Relaxed structures: MnTe

In MnTe, every Te atom was replaced by S or Se. Each began in the structure of MnTe, and the atoms and the lattice relaxed within its symmetry.

MnTe (P63/mmc), spin-polarized, not the ground state, relaxed in PBE (VASP):
{"group": "P6_3/mmc", "cell": {"a": 4.223, "c": 5.912}, "sites": [["Mn", "2a", 0, 0, 0], ["Te", "2c", "1/3", "2/3", 0.25]]}

MnS (P63/mmc), spin-polarized, not the ground state, relaxed in PBE (VASP):
{"group": "P6_3/mmc", "cell": {"a": 3.613, "c": 5.773}, "sites": [["Mn", "2a", 0, 0, 0], ["S", "2c", "1/3", "2/3", 0.25]]}

MnSe (P63/mmc), spin-polarized, not the ground state, relaxed in PBE (VASP):
{"group": "P6_3/mmc", "cell": {"a": 3.852, "c": 5.919}, "sites": [["Mn", "2a", 0, 0, 0], ["Se", "2c", "1/3", "2/3", 0.25]]}

MnSe (P63/mmc), held on the lattice of MnTe, spin-polarized, relaxed in PBE (VASP):
{"group": "P6_3/mmc", "cell": {"a": 4.223, "c": 5.911}, "sites": [["Mn", "2a", 0, 0, 0], ["Se", "2c", "1/3", "2/3", 0.25]]}
